Relaxed structures: Te2SeSO8

A uniaxial stress strained Te2SeSO8 along [010]. Positive strain is tensile. Indices refer to the conventional cell of the ordered crystal (Cm). The atoms and the rest of the lattice relaxed, so that the only stress is the imposed one.

Te2SeSO8 (Cm), -0.5% uniaxial strain along [010], relaxed in r2SCAN (VASP):
{"group": "Cm", "cell": {"a": 13.034, "b": 6.627, "c": 4.441, "beta": 108.19}, "sites": [["O", "2a", 0.065, 0, 0.6744], ["O", "2a", 0.1612, 0, 0.2623], ["O", "2a", 0.3607, 0.5, 0.5437], ["O", "2a", 0.3616, 0, 0.5136], ["O", "4b", 0.0008, 0.3128, 0.0021], ["O", "4b", 0.2221, 0.3228, 0.7086], ["S", "2a", 0.2408, 0.5, 0.4993], ["Se", "2a", 0.4949, 0, 0.7269], ["Te", "2a", 0.0016, 0, 0.0075], ["Te", "2a", 0.2259, 0, 0.7083]]}

Te2SeSO8 (Cm), -0.5% uniaxial strain along [010], relaxed in PBEsol (VASP):
{"group": "Cm", "cell": {"a": 13.043, "b": 6.656, "c": 4.345, "beta": 107.61}, "sites": [["O", "2a", 0.0632, 0, 0.6568], ["O", "2a", 0.1632, 0, 0.2474], ["O", "2a", 0.3605, 0.5, 0.5403], ["O", "2a", 0.3621, 0, 0.5077], ["O", "4b", 0.0006, 0.3129, 0.0109], ["O", "4b", 0.222, 0.323, 0.7178], ["S", "2a", 0.2404, 0.5, 0.5006], ["Se", "2a", 0.4955, 0, 0.727], ["Te", "2a", 0.0014, 0, 0.0106], ["Te", "2a", 0.2259, 0, 0.7098]]}

Te2SeSO8 (Cm), +0.5% uniaxial strain along [010], relaxed in r2SCAN (VASP):
{"group": "Cm", "cell": {"a": 13.022, "b": 6.694, "c": 4.429, "beta": 108.22}, "sites": [["O", "2a", 0.0647, 0, 0.6711], ["O", "2a", 0.1613, 0, 0.2597], ["O", "2a", 0.3605, 0.5, 0.5422], ["O", "2a", 0.3618, 0, 0.5142], ["O", "4b", 0.0003, 0.3123, 0.0032], ["O", "4b", 0.2229, 0.323, 0.7108], ["S", "2a", 0.2404, 0.5, 0.5015], ["Se", "2a", 0.4953, 0, 0.7312], ["Te", "2a", 0.0009, 0, 0.0035], ["Te", "2a", 0.2262, 0, 0.7061]]}

Te2SeSO8 (Cm), +0.5% uniaxial strain along [010], relaxed in PBEsol (VASP):
{"group": "Cm", "cell": {"a": 13.033, "b": 6.723, "c": 4.334, "beta": 107.65}, "sites": [["O", "2a", 0.0629, 0, 0.6535], ["O", "2a", 0.1633, 0, 0.2448], ["O", "2a", 0.3603, 0.5, 0.5388], ["O", "2a", 0.3623, 0, 0.5086], ["O", "4b", 0.0001, 0.3123, 0.0118], ["O", "4b", 0.2228, 0.3232, 0.7198], ["S", "2a", 0.2401, 0.5, 0.5028], ["Se", "2a", 0.4958, 0, 0.7315], ["Te", "2a", 0.0008, 0, 0.0067], ["Te", "2a", 0.2261, 0, 0.7075]]}

Te2SeSO8 (Cm), +1% uniaxial strain along [010], relaxed in r2SCAN (VASP):
{"group": "Cm", "cell": {"a": 13.017, "b": 6.727, "c": 4.423, "beta": 108.23}, "sites": [["O", "2a", 0.0646, 0, 0.6696], ["O", "2a", 0.1613, 0, 0.2585], ["O", "2a", 0.3604, 0.5, 0.5416], ["O", "2a", 0.3619, 0, 0.5145], ["O", "4b", 0, 0.312, 0.0036], ["O", "4b", 0.2233, 0.3232, 0.7118], ["S", "2a", 0.2402, 0.5, 0.5026], ["Se", "2a", 0.4955, 0, 0.7333], ["Te", "2a", 0.0006, 0, 0.0016], ["Te", "2a", 0.2264, 0, 0.705]]}

Te2SeSO8 (Cm), +1% uniaxial strain along [010], relaxed in PBEsol (VASP):
{"group": "Cm", "cell": {"a": 13.028, "b": 6.757, "c": 4.33, "beta": 107.67}, "sites": [["O", "2a", 0.0628, 0, 0.652], ["O", "2a", 0.1633, 0, 0.2435], ["O", "2a", 0.3602, 0.5, 0.5383], ["O", "2a", 0.3624, 0, 0.5091], ["O", "4b", 0.2231, 0.3233, 0.7206], ["O", "4b", 0.4999, 0.1881, 0.0123], ["S", "2a", 0.2399, 0.5, 0.5039], ["Se", "2a", 0.496, 0, 0.7338], ["Te", "2a", 0.0005, 0, 0.0048], ["Te", "2a", 0.2263, 0, 0.7064]]}

Te2SeSO8 (Cm), +1% uniaxial strain along [010], other dimensions held, relaxed in r2SCAN (VASP):
{"group": "Cm", "cell": {"a": 13.027, "b": 6.727, "c": 4.436, "beta": 108.21}, "sites": [["O", "2a", 0.0647, 0, 0.6704], ["O", "2a", 0.1613, 0, 0.2589], ["O", "2a", 0.3606, 0.5, 0.5431], ["O", "2a", 0.3619, 0, 0.5152], ["O", "4b", 0.2231, 0.3232, 0.7112], ["O", "4b", 0.5, 0.188, 0.0029], ["S", "2a", 0.2404, 0.5, 0.5031], ["Se", "2a", 0.4954, 0, 0.7334], ["Te", "2a", 0.0007, 0, 0.0012], ["Te", "2a", 0.2262, 0, 0.704]]}

Te2SeSO8 (Cm), +1% uniaxial strain along [010], other dimensions held, relaxed in PBEsol (VASP):
{"group": "Cm", "cell": {"a": 13.038, "b": 6.757, "c": 4.339, "beta": 107.63}, "sites": [["O", "2a", 0.0629, 0, 0.6526], ["O", "2a", 0.1633, 0, 0.2439], ["O", "2a", 0.3604, 0.5, 0.5398], ["O", "2a", 0.3623, 0, 0.5098], ["O", "4b", 0.223, 0.3233, 0.7199], ["O", "4b", 0.4999, 0.1881, 0.0117], ["S", "2a", 0.2401, 0.5, 0.5042], ["Se", "2a", 0.4958, 0, 0.7337], ["Te", "2a", 0.0007, 0, 0.0046], ["Te", "2a", 0.2261, 0, 0.7055]]}
